Relaxed structures: Ag2CrGaO4

In Ag2CrGaO4, every Cr atom was replaced by Al, Ti or V. Each began in the structure of Ag2CrGaO4, and the atoms and the lattice relaxed within its symmetry.

Ag2AlGaO4 (C2/m), relaxed in PBEsol (VASP):
{"group": "C2/m", "cell": {"a": 5.082, "b": 2.934, "c": 12.272, "beta": 90.0}, "sites": [["Ag", "4i", 0.1665, 0.5, 0.2532], ["Al", "2c", 0, 0, 0.5], ["Ga", "2a", 0, 0, 0], ["O", "4i", 0.1666, 0.5, 0.4232], ["O", "4i", 0.1666, 0.5, 0.0837]]}

Ag2VGaO4 (C2/m), spin-polarized, relaxed in r2SCAN (VASP):
{"group": "C2/m", "cell": {"a": 5.192, "b": 2.973, "c": 12.541, "beta": 90.94}, "sites": [["Ag", "4i", 0.1605, 0.5, 0.7515], ["Ga", "2a", 0, 0, 0], ["O", "4i", 0.1634, 0.5, 0.9195], ["O", "4i", 0.1636, 0.5, 0.5836], ["V", "2c", 0, 0, 0.5]]}

Ag2AlGaO4 (C2/m), held on the lattice of Ag2CrGaO4, relaxed in PBEsol (VASP):
{"group": "C2/m", "cell": {"a": 5.102, "b": 2.98, "c": 12.369, "beta": 90.41}, "sites": [["Ag", "4i", 0.1675, 0.5, 0.7469], ["Al", "2c", 0, 0, 0.5], ["Ga", "2a", 0, 0, 0], ["O", "4i", 0.1652, 0.5, 0.9168], ["O", "4i", 0.1682, 0.5, 0.5765]]}
